Relaxed structures: CsBr2F

In CsBr2F, every Cs atom was replaced by Li or Na. Each began in the structure of CsBr2F, and the atoms and the lattice relaxed within its symmetry.

CsBr2F (P4/mmm), relaxed in LDA (Quantum ESPRESSO):
{"group": "P4/mmm", "cell": {"a": 4.094, "c": 7.125}, "sites": [["Br", "2h", 0.5, 0.5, 0.3339], ["Cs", "1a", 0, 0, 0], ["F", "1c", 0.5, 0.5, 0]]}

CsBr2F (P4/mmm), relaxed in revTPSS (VASP):
{"group": "P4/mmm", "cell": {"a": 4.33, "c": 7.316}, "sites": [["Br", "2h", 0.5, 0.5, 0.337], ["Cs", "1a", 0, 0, 0], ["F", "1c", 0.5, 0.5, 0]]}

CsBr2F (P4/mmm), relaxed in WC (SIESTA):
{"group": "P4/mmm", "cell": {"a": 4.251, "c": 7.26}, "sites": [["Br", "2h", 0.5, 0.5, 0.3344], ["Cs", "1a", 0, 0, 0], ["F", "1c", 0.5, 0.5, 0]]}

LiBr2F (P4/mmm), unstable to distortion according to a learned potential, relaxed in PBEsol (VASP):
{"group": "P4/mmm", "cell": {"a": 3.436, "c": 7.306}, "sites": [["Br", "2h", 0.5, 0.5, 0.3402], ["F", "1c", 0.5, 0.5, 0], ["Li", "1a", 0, 0, 0]]}

LiBr2F (P4/mmm), unstable to distortion according to a learned potential, relaxed in revTPSS (VASP):
{"group": "P4/mmm", "cell": {"a": 3.472, "c": 7.4}, "sites": [["Br", "2h", 0.5, 0.5, 0.3418], ["F", "1c", 0.5, 0.5, 0], ["Li", "1a", 0, 0, 0]]}

LiBr2F (P4/mmm), unstable to distortion according to a learned potential, relaxed in WC (SIESTA):
{"group": "P4/mmm", "cell": {"a": 3.454, "c": 7.333}, "sites": [["Br", "2h", 0.5, 0.5, 0.3385], ["F", "1c", 0.5, 0.5, 0], ["Li", "1a", 0, 0, 0]]}

NaBr2F (P4/mmm), unstable to distortion according to a learned potential, relaxed in PBEsol (VASP):
{"group": "P4/mmm", "cell": {"a": 3.581, "c": 7.287}, "sites": [["Br", "2h", 0.5, 0.5, 0.3391], ["F", "1c", 0.5, 0.5, 0], ["Na", "1a", 0, 0, 0]]}

NaBr2F (P4/mmm), unstable to distortion according to a learned potential, relaxed in revTPSS (VASP):
{"group": "P4/mmm", "cell": {"a": 3.632, "c": 7.379}, "sites": [["Br", "2h", 0.5, 0.5, 0.3406], ["F", "1c", 0.5, 0.5, 0], ["Na", "1a", 0, 0, 0]]}

NaBr2F (P4/mmm), unstable to distortion according to a learned potential, relaxed in WC (SIESTA):
{"group": "P4/mmm", "cell": {"a": 3.608, "c": 7.309}, "sites": [["Br", "2h", 0.5, 0.5, 0.3375], ["F", "1c", 0.5, 0.5, 0], ["Na", "1a", 0, 0, 0]]}
